Relaxed structures: ZrSnS4

In ZrSnS4, every Sn atom was replaced by Ti, Mo, Hf or Pb. Each began in the structure of ZrSnS4, and the atoms and the lattice relaxed within its symmetry.

ZrSnS4 (P3m1), relaxed in rev-vdW-DF2 (VASP):
{"group": "P3m1", "cell": {"a": 3.67, "c": 23.545}, "sites": [["S", "1a", 0, 0, 0.3746], ["S", "1a", 0, 0, 0.8753], ["S", "1b", "1/3", "2/3", 0.0017], ["S", "1b", "1/3", "2/3", 0.2487], ["S", "1b", "1/3", "2/3", 0.4979], ["S", "1b", "1/3", "2/3", 0.7514], ["S", "1c", "2/3", "1/3", 0.1254], ["S", "1c", "2/3", "1/3", 0.625], ["Sn", "1a", 0, 0, 0.6881], ["Sn", "1c", "2/3", "1/3", 0.9385], ["Zr", "1a", 0, 0, 0.187], ["Zr", "1c", "2/3", "1/3", 0.4362]]}

ZrTiS4 (P3m1), relaxed in rev-vdW-DF2 (VASP):
{"group": "P3m1", "cell": {"a": 3.536, "c": 23.261}, "sites": [["S", "1a", 0, 0, 0.3757], ["S", "1a", 0, 0, 0.8756], ["S", "1b", "1/3", "2/3", 0.2493], ["S", "1b", "1/3", "2/3", 0.506], ["S", "1b", "1/3", "2/3", 0.7496], ["S", "1b", "1/3", "2/3", 0.9928], ["S", "1c", "2/3", "1/3", 0.119], ["S", "1c", "2/3", "1/3", 0.6324], ["Ti", "1a", 0, 0, 0.6908], ["Ti", "1c", "2/3", "1/3", 0.934], ["Zr", "1a", 0, 0, 0.1841], ["Zr", "1c", "2/3", "1/3", 0.4407]]}

ZrHfS4 (P3m1), relaxed in rev-vdW-DF2 (VASP):
{"group": "P3m1", "cell": {"a": 3.636, "c": 23.569}, "sites": [["Hf", "1a", 0, 0, 0.6878], ["Hf", "1c", "2/3", "1/3", 0.9374], ["S", "1a", 0, 0, 0.3753], ["S", "1a", 0, 0, 0.8763], ["S", "1b", "1/3", "2/3", 0.2495], ["S", "1b", "1/3", "2/3", 0.4999], ["S", "1b", "1/3", "2/3", 0.7491], ["S", "1b", "1/3", "2/3", 0.9987], ["S", "1c", "2/3", "1/3", 0.1249], ["S", "1c", "2/3", "1/3", 0.6266], ["Zr", "1a", 0, 0, 0.1871], ["Zr", "1c", "2/3", "1/3", 0.4375]]}

ZrTiS4 (P3m1), held on the lattice of ZrSnS4, relaxed in rev-vdW-DF2 (VASP):
{"group": "P3m1", "cell": {"a": 3.671, "c": 23.552}, "sites": [["S", "1a", 0, 0, 0.3795], ["S", "1a", 0, 0, 0.8781], ["S", "1b", "1/3", "2/3", 0.2456], ["S", "1b", "1/3", "2/3", 0.5031], ["S", "1b", "1/3", "2/3", 0.747], ["S", "1b", "1/3", "2/3", 0.9891], ["S", "1c", "2/3", "1/3", 0.1219], ["S", "1c", "2/3", "1/3", 0.636], ["Ti", "1a", 0, 0, 0.6914], ["Ti", "1c", "2/3", "1/3", 0.9335], ["Zr", "1a", 0, 0, 0.1837], ["Zr", "1c", "2/3", "1/3", 0.4412]]}
